Relaxed structures: Cd2TiSnO6

In Cd2TiSnO6, one Cd atom in 8 (site 1 of 2) was replaced by In or Sb. All runs used one cell of 40 atoms, in which the atoms and the lattice relaxed.

Cd2TiSnO6 (R3), relaxed in r2SCAN (VASP):
{"group": "R3", "cell": {"a": 5.387, "c": 14.962}, "sites": [["Cd", "3a", 0, 0, 0.3656], ["Cd", "3a", 0, 0, 0.6362], ["O", "9b", 0.0285, 0.3038, 0.758], ["O", "9b", 0.0529, 0.7142, 0.9079], ["Sn", "3a", 0, 0, 0.1521], ["Ti", "3a", 0, 0, 0.8484]]}

In substituting for Cd (site 1 of 2) in Cd2TiSnO6 (R3), 1 in 8, relaxed in r2SCAN (VASP):
{"group": "R3", "cell": {"a": 10.814, "c": 14.862}, "sites": [["Cd", "3a", 0, 0, 0.3681], ["Cd", "9b", 0.1669, 0.3342, 0.969], ["Cd", "9b", 0.1683, 0.337, 0.7006], ["In", "3a", 0, 0, 0.6406], ["O", "9b", 0.003, 0.1825, 0.5755], ["O", "9b", 0.0038, 0.6928, 0.574], ["O", "9b", 0.0262, 0.1661, 0.243], ["O", "9b", 0.0292, 0.3475, 0.0933], ["O", "9b", 0.0304, 0.849, 0.0915], ["O", "9b", 0.1498, 0.1344, 0.753], ["O", "9b", 0.1514, 0.6825, 0.0896], ["O", "9b", 0.1698, 0.0274, 0.9069], ["Sn", "3a", 0, 0, 0.1536], ["Sn", "9b", 0.0006, 0.5014, 0.1507], ["Ti", "3a", 0, 0, 0.8504], ["Ti", "9b", 0.0002, 0.5011, 0.8487]]}

In substituting for Cd (site 1 of 2) in Cd2TiSnO6 (R3), 1 in 8, relaxed in PBEsol (VASP):
{"group": "R3", "cell": {"a": 10.801, "c": 14.794}, "sites": [["Cd", "3a", 0, 0, 0.3682], ["Cd", "9b", 0.167, 0.3341, 0.9685], ["Cd", "9b", 0.1681, 0.3369, 0.7008], ["In", "3a", 0, 0, 0.6403], ["O", "9b", 0.0024, 0.1829, 0.5758], ["O", "9b", 0.0033, 0.693, 0.5745], ["O", "9b", 0.0263, 0.1664, 0.2433], ["O", "9b", 0.0296, 0.3466, 0.0929], ["O", "9b", 0.0307, 0.8479, 0.0911], ["O", "9b", 0.1485, 0.1344, 0.753], ["O", "9b", 0.1526, 0.6839, 0.0893], ["O", "9b", 0.1694, 0.0271, 0.9073], ["Sn", "3a", 0, 0, 0.1526], ["Sn", "9b", 0.0007, 0.5014, 0.1499], ["Ti", "3a", 0, 0, 0.8513], ["Ti", "9b", 0.0002, 0.501, 0.8495]]}

Sb substituting for Cd (site 1 of 2) in Cd2TiSnO6 (R3), 1 in 8, relaxed in r2SCAN (VASP):
{"group": "R3", "cell": {"a": 10.865, "c": 14.88}, "sites": [["Cd", "3a", 0, 0, 0.367], ["Cd", "9b", 0.1684, 0.8311, 0.9689], ["Cd", "9b", 0.1702, 0.3424, 0.7002], ["O", "9b", 0.001, 0.2013, 0.5785], ["O", "9b", 0.005, 0.694, 0.5737], ["O", "9b", 0.0248, 0.163, 0.2417], ["O", "9b", 0.03, 0.3484, 0.0908], ["O", "9b", 0.0321, 0.8508, 0.0898], ["O", "9b", 0.1474, 0.1341, 0.7517], ["O", "9b", 0.1533, 0.6819, 0.092], ["O", "9b", 0.1681, 0.0254, 0.9058], ["Sb", "3a", 0, 0, 0.6476], ["Sn", "3a", 0, 0, 0.1523], ["Sn", "9b", 0.0008, 0.5, 0.1509], ["Ti", "3a", 0, 0, 0.8536], ["Ti", "9b", 0.0011, 0.5, 0.849]]}

Sb substituting for Cd (site 1 of 2) in Cd2TiSnO6 (R3), 1 in 8, relaxed in PBEsol (VASP):
{"group": "R3", "cell": {"a": 10.848, "c": 14.812}, "sites": [["Cd", "3a", 0, 0, 0.3672], ["Cd", "9b", 0.1679, 0.8309, 0.9684], ["Cd", "9b", 0.1698, 0.3419, 0.7007], ["O", "9b", 0.0003, 0.1994, 0.5787], ["O", "9b", 0.0044, 0.6945, 0.5744], ["O", "9b", 0.025, 0.1635, 0.2421], ["O", "9b", 0.0305, 0.3476, 0.0905], ["O", "9b", 0.0323, 0.8496, 0.0896], ["O", "9b", 0.1464, 0.1346, 0.7521], ["O", "9b", 0.1542, 0.6832, 0.0916], ["O", "9b", 0.1679, 0.0253, 0.9063], ["Sb", "3a", 0, 0, 0.6452], ["Sn", "3a", 0, 0, 0.1516], ["Sn", "9b", 0.0008, 0.5001, 0.1501], ["Ti", "3a", 0, 0, 0.8537], ["Ti", "9b", 0.0013, 0.5002, 0.8496]]}
